Computed properties of Ca3S2Se (Immm)

This crystal was built from Mg3S2Se (Immm) by replacing Mg by Ca.

Method
Structure relaxed by r2SCAN in the program VASP. Also run on that structure: G0W0@HSE06 (VASP). Relaxed separately: PBEsol (VASP).

Computing times, on virtual CPUs of a shared Intel Xeon server
Method | k-points | One run
r2SCAN (VASP) | 11×11×11 | 4.3 min on 4 CPUs
PBEsol (VASP) | 11×11×11 | 4.5 min on 1 CPU
r2SCAN+D3(BJ) (VASP) | 11×11×11 | 8.8 min on 2 CPUs
r2SCAN-L (VASP) | 11×11×11 | 4.4 min on 2 CPUs
r2SCAN0 (VASP) | 4×4×4 | 3.2 min on 12 CPUs
HSE06 (VASP) | 4×4×4 | 5.3 min on 16 CPUs
G0W0@HSE06 (VASP) | 4×4×4 | 43 min on 16 CPUs
evGW0@r2SCAN (VASP) | 4×4×4 | 13 min on 16 CPUs
G0W0+BSE (VASP) | 7×7×7 | 49 min on 16 CPUs
One run is the wall time to compute the 6-atom cell from scratch, at fixed geometry with those k-points, plus any analysis of its bands, orbitals and charges, which differs between methods. Semilocal runs correct the energies, forces and stresses of r2SCAN0 (VASP) and HSE06 (VASP) for a coarse k-mesh, and a single run's time leaves them out. The time of a method with +BSE in its name includes its semilocal bands and screening, but not the run whose gap it borrows.

The G0W0@HSE06 gap is rough, as its basis and k-mesh aren't fully converged. The formation energy's elemental references include the S8 molecule. The thermal expansion is from quasi-harmonic theory to first order, for the perfect crystal. Against 74 measured crystals, r2SCAN's mean coefficient was typically 10% off, and one time in ten 30% or more. PBEsol's was no worse, at 9% and 21%. The phonons were computed in supercells, with k-meshes of their own. The learned potential's expansion is only a rough guide: typically 10% off PBEsol's, and at times a third or more.

Structure
data_Ca3S2Se
_symmetry_space_group_name_H-M 'Immm'
_symmetry_Int_Tables_number 71
_cell_length_a 4.086
_cell_length_b 5.791
_cell_length_c 12.272
_cell_angle_alpha 90
_cell_angle_beta 90
_cell_angle_gamma 90
loop_
_atom_site_label
_atom_site_fract_x
_atom_site_fract_y
_atom_site_fract_z
Ca1 0 0 0
Ca2 0 0 0.3274
S1 0.5 0 0.1661
Se1 0 0.5 0

Stability
At 0 K, r2SCAN finds no imaginary vibration at the zone centre.

Properties
Band gap (eV): r2SCAN gives 2.64, G0W0@HSE06 gives 4.11, PBEsol gives 1.99
Formation energy (eV/atom): r2SCAN gives −2.404, PBEsol gives −2.144
Volume per atom (Å³): r2SCAN gives 24.20, PBEsol gives 23.38
Mean linear thermal expansion coefficient at 300 K (10⁻⁶/K): r2SCAN gives 13.1, PBEsol gives 13.6

In r2SCAN the gap is indirect; the valence edge is mainly Se p and S p; the conduction edge is mainly Ca d. The self-consistent evGW0@r2SCAN in the program VASP gives a band gap of 4.23 eV. Excitons were added by the Bethe-Salpeter equation (G0W0+BSE, in VASP), on r2SCAN bands moved rigidly to the gap of G0W0@HSE06. In tests, such excitons' binding energies lay 10 to 90% above those of published calculations. The ions are held still. In a polar crystal their screening weakens the real binding, at times severalfold if it is well under 1 eV. The equation's k-mesh and limited bands can put its refractive index 5% off, or 10% near the absorption edge. Too narrow a borrowed gap puts the excitons too low by as much, and an index too high. In G0W0+BSE, the lowest direct exciton's binding energy is 0.38 eV, the lowest bright exciton's energy is 4.28 eV and the mean refractive index at 589 nm is 2.23. The binding energy counts from the smallest direct gap, and that exciton is bright.